Relaxed structures: Cu2InAlSe4

In Cu2InAlSe4, every Se atom was replaced by S or Te. Each began in the structure of Cu2InAlSe4, and the atoms and the lattice relaxed within its symmetry.

Cu2InAlS4 (I-4), relaxed in PBEsol (Quantum ESPRESSO):
{"group": "I-4", "cell": {"a": 5.36, "c": 10.741}, "sites": [["Al", "2d", 0, 0.5, 0.75], ["Cu", "2a", 0, 0, 0], ["Cu", "2c", 0, 0.5, 0.25], ["In", "2b", 0, 0, 0.5], ["S", "8g", 0.2327, 0.7649, 0.8676]]}

Cu2InAlS4 (I-4), held on the lattice of Cu2InAlSe4, relaxed in PBEsol (Quantum ESPRESSO):
{"group": "I-4", "cell": {"a": 5.651, "c": 11.301}, "sites": [["Al", "2d", 0, 0.5, 0.75], ["Cu", "2a", 0, 0, 0], ["Cu", "2c", 0, 0.5, 0.25], ["In", "2b", 0, 0, 0.5], ["S", "8g", 0.2323, 0.7575, 0.8677]]}
